Relaxed structures: GeSi7C7Sn

One point defect at a time was put into GeSi7C7Sn: Si-on-C antisite (site 2 of 7); Sn-on-Si antisite (site 2 of 7). The perfect cell has 48 atoms. Its lattice was held, and the atoms relaxed.

GeSi7C7Sn (Cm), relaxed in r2SCAN:
{"group": "Cm", "cell": {"a": 10.779, "b": 3.192, "c": 11.332, "beta": 100.15}, "sites": [["C", "2a", 0.0041, 0, 0.0047], ["C", "2a", 0.2426, 0, 0.3592], ["C", "2a", 0.2493, 0.5, 0.1275], ["C", "2a", 0.2617, 0, 0.9008], ["C", "2a", 0.2623, 0.5, 0.6152], ["C", "2a", 0.4816, 0, 0.7666], ["C", "2a", 0.4966, 0, 0.2334], ["Ge", "2a", 0.005, 0, 0.502], ["Si", "2a", 0.18, 0.5, 0.2727], ["Si", "2a", 0.1882, 0, 0.0396], ["Si", "2a", 0.217, 0, 0.5235], ["Si", "2a", 0.4189, 0, 0.3695], ["Si", "2a", 0.4322, 0.5, 0.6803], ["Si", "2a", 0.435, 0.5, 0.1487], ["Si", "2a", 0.4392, 0, 0.9208], ["Sn", "2a", 0.1864, 0.5, 0.7853]]}

GeSi7C7Sn (Cm), relaxed in PBEsol:
{"group": "Cm", "cell": {"a": 10.765, "b": 3.183, "c": 11.333, "beta": 100.13}, "sites": [["C", "2a", 0.0042, 0, 0.0048], ["C", "2a", 0.2419, 0, 0.3589], ["C", "2a", 0.2493, 0.5, 0.1275], ["C", "2a", 0.2616, 0, 0.901], ["C", "2a", 0.2625, 0.5, 0.6154], ["C", "2a", 0.4818, 0, 0.7675], ["C", "2a", 0.4967, 0, 0.2326], ["Ge", "2a", 0.0061, 0, 0.5035], ["Si", "2a", 0.1794, 0.5, 0.2722], ["Si", "2a", 0.1877, 0, 0.0396], ["Si", "2a", 0.2192, 0, 0.5236], ["Si", "2a", 0.4175, 0, 0.3667], ["Si", "2a", 0.4324, 0.5, 0.6822], ["Si", "2a", 0.4342, 0.5, 0.1479], ["Si", "2a", 0.4391, 0, 0.9215], ["Sn", "2a", 0.1863, 0.5, 0.7851]]}

A neutral Si-on-C antisite (site 2 of 7) in GeSi7C7Sn (Cm), 48-atom cell, relaxed in r2SCAN:
48
Lattice="5.3897 -4.7885 -0.009 -5.3897 -4.7885 0.009 1.9785 0 -11.1577" pbc="T T T"
Si 2.482 -7.973 -10.286
Si 2.203 -4.789 -10.313
Si 2.482 -1.604 -10.286
C -1.045 -6.379 -10.066
C -1.045 -3.198 -10.066
Si 4.361 -4.789 -10.003
Sn -0.518 -4.789 -8.753
Sn -0.379 -7.817 -8.57
Sn -0.379 -1.76 -8.57
C 1.787 -7.961 -8.539
C 1.639 -4.789 -8.527
C 1.787 -1.616 -8.539
Si 2.105 -6.372 -7.584
Si -3.304 -4.789 -7.581
Si 2.105 -3.205 -7.584
C 3.767 -6.398 -6.782
C -1.623 -4.789 -6.834
C 3.767 -3.179 -6.782
Si -1.308 -6.367 -5.804
Si 4.094 -4.789 -5.81
Si -1.308 -3.21 -5.804
Ge 0.942 -6.376 -5.604
Ge 6.333 -4.789 -5.611
Ge 0.942 -3.201 -5.604
Si 1.611 -7.974 -4.132
Si 1.613 -4.789 -4.119
Si 1.611 -1.603 -4.132
C -1.903 -6.367 -4.003
C 3.491 -4.789 -4.007
C -1.903 -3.21 -4.003
Si 3.995 -6.402 -3.082
Si 3.995 -3.175 -3.082
Si -1.4 -4.789 -3.037
C 0.502 -7.978 -2.621
C 0.491 -4.789 -2.613
C 0.502 -1.599 -2.621
Si 0.982 -6.378 -1.677
Si -4.352 -4.789 -1.684
Si 0.982 -3.199 -1.677
C 2.948 -6.398 -1.496
C 2.948 -3.179 -1.496
C -2.429 -4.789 -1.435
Si 3.599 -4.789 -0.653
Si -1.985 -6.407 -0.463
Si -1.985 -3.17 -0.463
C -0.107 -6.416 -0.092
C -5.345 -4.789 -0.089
C -0.107 -3.161 -0.092

A neutral Si-on-C antisite (site 2 of 7) in GeSi7C7Sn (Cm), 48-atom cell, relaxed in PBEsol:
48
Lattice="5.3827 -4.775 -0.0086 -5.3827 -4.775 0.0086 1.9752 0 -11.1593" pbc="T T T"
Si 2.481 -7.95 -10.295
Si 2.189 -4.775 -10.326
Si 2.481 -1.6 -10.295
C -1.042 -6.368 -10.068
C -1.042 -3.182 -10.068
Si 4.351 -4.775 -10.008
Sn -0.522 -4.775 -8.753
C 1.786 -7.94 -8.552
Sn -0.375 -7.79 -8.561
Sn -0.375 -1.759 -8.561
C 1.786 -1.61 -8.552
C 1.633 -4.775 -8.541
Si 2.104 -6.352 -7.608
Si -3.302 -4.775 -7.602
Si 2.104 -3.198 -7.608
C 3.756 -6.377 -6.781
C -1.627 -4.775 -6.836
C 3.756 -3.173 -6.781
Si -1.329 -6.348 -5.806
Si 4.066 -4.775 -5.809
Si -1.329 -3.202 -5.806
Ge 0.933 -6.354 -5.625
Ge 6.318 -4.775 -5.623
Ge 0.933 -3.195 -5.625
Si 1.62 -7.945 -4.105
Si 1.622 -4.775 -4.089
Si 1.62 -1.605 -4.105
C -1.893 -6.348 -3.998
C 3.494 -4.775 -4.001
C -1.893 -3.202 -3.998
Si 3.998 -6.383 -3.077
Si 3.998 -3.167 -3.077
Si -1.392 -4.775 -3.031
C 0.5 -7.955 -2.612
C 0.488 -4.775 -2.604
C 0.5 -1.595 -2.612
Si 0.987 -6.36 -1.667
Si -4.339 -4.775 -1.678
Si 0.987 -3.19 -1.667
C 2.942 -6.379 -1.498
C 2.942 -3.171 -1.498
C -2.423 -4.775 -1.434
Si 3.604 -4.775 -0.659
Si -1.982 -6.392 -0.464
Si -1.982 -3.158 -0.464
C -0.108 -6.401 -0.095
C -5.334 -4.775 -0.089
C -0.108 -3.149 -0.095
